Relaxed structures: InMoO4F

In InMoO4F, one Mo atom in 4 was replaced by V or Ta. All runs used one cell of 28 atoms, in which the atoms and the lattice relaxed.

InMoO4F (C2/m), relaxed in HSE06:
{"group": "C2/m", "cell": {"a": 9.217, "b": 7.093, "c": 8.765, "beta": 120.22}, "sites": [["F", "4i", 0.0911, 0, 0.9269], ["In", "4i", 0.1743, 0, 0.1993], ["Mo", "4i", 0.1342, 0.5, 0.3057], ["O", "4i", 0.07, 0.5, 0.7296], ["O", "4i", 0.2246, 0, 0.4661], ["O", "8j", 0.1669, 0.2992, 0.2113]]}

InMoO4F (C2/m), relaxed in PBEsol:
{"group": "C2/m", "cell": {"a": 9.163, "b": 7.102, "c": 8.677, "beta": 119.8}, "sites": [["F", "4i", 0.0925, 0, 0.9239], ["In", "4i", 0.1737, 0, 0.1981], ["Mo", "4i", 0.1364, 0.5, 0.3049], ["O", "4i", 0.0686, 0.5, 0.7266], ["O", "4i", 0.2188, 0, 0.4646], ["O", "8j", 0.168, 0.2986, 0.2066]]}

InMoO4F (C2/m), relaxed in r2SCAN+D3(BJ) (doubtful: it relaxed to a cell whose proportions differ from the given one's by over 8%):
{"group": "C2/m", "cell": {"a": 9.023, "b": 7.102, "c": 7.977, "beta": 116.02}, "sites": [["F", "4i", 0.0754, 0, 0.893], ["In", "4i", 0.1821, 0, 0.1856], ["Mo", "4i", 0.1418, 0.5, 0.289], ["O", "4i", 0.0633, 0.5, 0.7409], ["O", "4i", 0.2239, 0, 0.4704], ["O", "8j", 0.1758, 0.2983, 0.1826]]}

V substituting for Mo in InMoO4F (C2/m), 1 in 4, spin-polarized, relaxed in HSE06:
28
Lattice="0 -7.0595 0 -0.2697 3.5297 -7.6229 9.1979 0 -0.1501" pbc="T T T"
F 7.807 -3.53 -7.246
F 3.13 0 -7.106
In 0.507 -3.53 -6.173
In 5.028 0 -6.173
O 4.959 -2.112 -6.053
O 4.959 2.112 -6.053
O 0.332 -1.44 -5.986
O 0.332 1.44 -5.986
O 7.096 0 -5.678
O 2.515 -3.53 -5.592
Mo 8.819 0 -5.436
Mo 4.244 -3.53 -5.325
O 8.915 -3.53 -4.229
O 4.366 0 -4.129
O 4.539 -3.53 -3.602
O -0.061 0 -3.574
Mo 4.702 0 -2.406
V 0.139 -3.53 -2.274
O 6.435 0 -2.176
O 1.784 -3.53 -2.094
O 8.628 -4.925 -1.863
O 8.628 -2.134 -1.863
O 3.995 -5.644 -1.669
O 3.995 -1.415 -1.669
In 8.491 0 -1.689
In 3.809 -3.53 -1.566
F 5.706 -3.53 -0.61
F 1.194 0 -0.601

V substituting for Mo in InMoO4F (C2/m), 1 in 4, spin-polarized, relaxed in PBEsol:
28
Lattice="0 -7.0905 0 -0.2898 3.5453 -7.5368 9.1437 0 -0.1231" pbc="T T T"
F 7.69 -3.545 -7.095
F 3.066 0 -7.005
In 4.979 0 -6.098
In 0.456 -3.545 -6.034
O 4.943 -2.116 -6.021
O 0.331 -1.434 -5.967
O 0.331 1.434 -5.967
O 4.943 2.116 -6.021
O 2.493 -3.545 -5.507
O 7.03 0 -5.547
Mo 4.234 -3.545 -5.274
Mo 8.771 0 -5.345
O 8.866 -3.545 -4.146
O 4.272 0 -4.081
O 4.566 -3.545 -3.54
O 0 0 -3.499
Mo 4.636 0 -2.351
V 0.11 -3.545 -2.344
O 1.773 -3.545 -2.126
O 6.386 0 -2.141
O 8.554 -4.958 -1.799
O 8.554 -2.133 -1.799
O 3.928 -5.666 -1.599
O 3.928 -1.424 -1.599
In 8.433 0 -1.613
In 3.787 -3.545 -1.543
F 5.703 -3.545 -0.62
F 1.19 0 -0.558

V substituting for Mo in InMoO4F (C2/m), 1 in 4, spin-polarized, relaxed in r2SCAN:
28
Lattice="0 -7.1005 0 -0.4565 3.5503 -7.4054 9.0797 0 0.0837" pbc="T T T"
F 7.503 -3.55 -6.713
F 2.901 0 -6.7
In 0.384 -3.55 -5.976
O 4.853 -2.119 -5.858
O 0.268 -1.442 -5.93
In 4.861 0 -5.896
O 0.268 1.442 -5.93
O 4.853 2.119 -5.858
O 2.4 -3.55 -5.401
O 6.909 0 -5.34
Mo 4.138 -3.55 -5.126
Mo 8.647 0 -5.113
O 8.707 -3.55 -3.853
O 4.159 0 -3.88
O -0.088 0 -3.473
O 4.439 -3.55 -3.388
V 0.015 -3.55 -2.217
Mo 4.503 0 -2.145
O 1.666 -3.55 -1.976
O 6.249 0 -1.913
O 8.367 -4.962 -1.526
O 8.367 -2.139 -1.526
O 3.797 -5.674 -1.398
In 3.676 -3.55 -1.384
O 3.797 -1.426 -1.398
In 8.29 0 -1.38
F 5.636 -3.55 -0.561
F 1.162 0 -0.644

V substituting for Mo in InMoO4F (C2/m), 1 in 4, spin-polarized, relaxed in r2SCAN+D3(BJ) (doubtful: it relaxed to a cell whose proportions differ from the given one's by over 8%):
28
Lattice="0 -7.0935 0 -0.597 3.5467 -7.2725 8.9721 0 0.2598" pbc="T T T"
F 7.282 -3.547 -6.371
F 2.731 0 -6.42
In 0.303 -3.547 -5.896
O 0.206 -1.443 -5.9
O 0.206 1.443 -5.9
O 4.744 -2.116 -5.708
In 4.727 0 -5.706
O 4.744 2.116 -5.708
O 2.296 -3.547 -5.261
O 6.756 0 -5.104
Mo 4.032 -3.547 -4.976
Mo 8.496 0 -4.894
O 4.001 0 -3.703
O 8.508 -3.547 -3.601
O -0.115 0 -3.434
O 4.33 -3.547 -3.239
V -0.079 -3.547 -2.14
Mo 4.356 0 -1.972
O 1.57 -3.547 -1.881
O 6.103 0 -1.75
O 8.168 -4.957 -1.275
O 8.168 -2.137 -1.275
O 3.665 -5.666 -1.215
In 3.563 -3.547 -1.243
O 3.665 -1.427 -1.215
In 8.128 0 -1.178
F 1.141 0 -0.704
F 5.557 -3.547 -0.509

Ta substituting for Mo in InMoO4F (C2/m), 1 in 4, spin-polarized, relaxed in HSE06:
28
Lattice="0 -7.0977 0 -0.2725 3.5488 -7.6836 9.3371 0 -0.1542" pbc="T T T"
F 7.963 -3.549 -7.255
F 3.242 0 -7.171
In 0.563 -3.549 -6.287
In 5.127 0 -6.226
O 5.012 -2.127 -6.099
O 5.012 2.127 -6.099
O 0.335 -1.449 -5.985
O 0.335 1.449 -5.985
O 7.214 0 -5.781
O 2.556 -3.549 -5.654
Mo 8.93 0 -5.476
Mo 4.293 -3.549 -5.382
O 9.046 -3.549 -4.383
O 4.476 0 -4.182
O 9.179 0 -3.756
O 4.592 -3.549 -3.661
Mo 4.781 0 -2.449
Ta 0.132 -3.549 -2.293
O 6.505 0 -2.196
O 1.921 -3.549 -2.069
O 8.691 -5.037 -1.783
O 8.691 -2.061 -1.783
O 4.084 -5.675 -1.715
O 4.084 -1.423 -1.715
In 8.553 0 -1.661
In 3.921 -3.549 -1.583
F 5.806 -3.549 -0.614
F 1.198 0 -0.638

Ta substituting for Mo in InMoO4F (C2/m), 1 in 4, spin-polarized, relaxed in PBEsol:
28
Lattice="0 -7.1482 0 -0.2974 3.5741 -7.5795 9.245 0 -0.1191" pbc="T T T"
F 7.779 -3.574 -7.084
F 3.157 0 -7.063
In 0.469 -3.574 -6.089
O 4.968 -2.133 -6.061
In 5.053 0 -6.141
O 4.968 2.133 -6.061
O 0.33 -1.431 -5.979
O 0.33 1.431 -5.979
O 2.519 -3.574 -5.554
O 7.108 0 -5.609
Mo 8.849 0 -5.364
Mo 4.265 -3.574 -5.324
O 8.954 -3.574 -4.259
O 4.341 0 -4.126
O 4.613 -3.574 -3.593
O -0.058 0 -3.512
Mo 4.693 0 -2.39
Ta 0.091 -3.574 -2.331
O 6.436 0 -2.172
O 1.895 -3.574 -2.093
O 8.577 -5.081 -1.696
O 8.577 -2.068 -1.696
O 4.003 -5.712 -1.638
In 3.891 -3.574 -1.565
O 4.003 -1.436 -1.638
In 8.476 0 -1.572
F 5.795 -3.574 -0.63
F 1.182 0 -0.56

Ta substituting for Mo in InMoO4F (C2/m), 1 in 4, spin-polarized, relaxed in r2SCAN:
28
Lattice="0 -7.1576 0 -0.4832 3.5788 -7.4324 9.1569 0 0.1132" pbc="T T T"
F 7.554 -3.579 -6.656
F 2.962 0 -6.734
In 0.38 -3.579 -6.015
O 4.856 -2.137 -5.888
O 0.255 -1.441 -5.932
In 4.909 0 -5.916
O 0.255 1.441 -5.932
O 4.856 2.137 -5.888
O 2.406 -3.579 -5.424
O 6.957 0 -5.362
Mo 4.15 -3.579 -5.161
Mo 8.694 0 -5.093
O 8.764 -3.579 -3.923
O 4.192 0 -3.907
O -0.148 0 -3.473
O 4.474 -3.579 -3.426
Ta -0.022 -3.579 -2.207
Mo 4.535 0 -2.17
O 1.772 -3.579 -1.928
O 6.278 0 -1.942
O 3.851 -5.72 -1.421
O 8.354 -5.081 -1.367
In 3.77 -3.579 -1.394
O 8.354 -2.076 -1.367
O 3.851 -1.438 -1.421
In 8.304 0 -1.309
F 5.719 -3.579 -0.564
F 1.149 0 -0.648
